Crystal record: GeTa4C4Sn (Imm2)

GeTa4C4Sn was built from GeSi4C4Sn (Imm2; itself made from SiC by substitution) by replacing Si by Ta.

VASP relaxed the cell in PBEsol, with PBE PAW potentials (C, Ge_d, Sn_d, Ta_pv), a 520 eV cutoff, Gaussian smearing of 0.1 eV. A copy was also relaxed with the machine-learned potential MACE-MPA-0.

Computing times, on virtual CPUs of a shared server
Method | k-points | One run
PBEsol (VASP) | 8×8×8 | 2.1 min on 6 CPUs
MACE-MPA-0 | n/a | under 1 s on 1 CPU
One run is the wall time to compute the 10-atom cell from scratch, at fixed geometry with those k-points, plus any analysis of its bands, orbitals and charges, which differs between methods.

A machine-learned potential finds that this structure, once disturbed, distorts and gains at least 116 meV per atom. The density of states is a broadened average over interpolated bands, and can be 20% or more from the value at the Fermi level itself. The formation energy's elemental references include diamond-cubic C.

Orthorhombic, Imm2 (No. 44), with a = 3.349 Å, b = 3.406 Å, c = 27.987 Å
C 2a (0, 0, 0.6130), 2a (0, 0, 0.2101), 2a (0, 0, 0.7951), 2a (0, 0, 0.3823)
Ta 2b (1/2, 0, 0.2550), 2b (0, 1/2, 0.3404), 2b (1/2, 0, 0.4219), 2b (1/2, 0, 0.0726)
Ge 2a (0, 0, 0.9972)
Sn 2b (0, 1/2, 0.1624)

At 0 K, MACE-MPA-0 finds a vibration that is very soft or unstable. In PBEsol it is unstable against its elements.

Formation energy (eV/atom): PBEsol gives 0.393, MACE-MPA-0 gives 0.293
Volume per atom (Å³): PBEsol gives 15.96, MACE-MPA-0 gives 16.27
Density of states at E_F (states/eV per atom): PBEsol gives 0.63

It has no band gap in PBEsol, and the states at the Fermi level are mainly Ta d.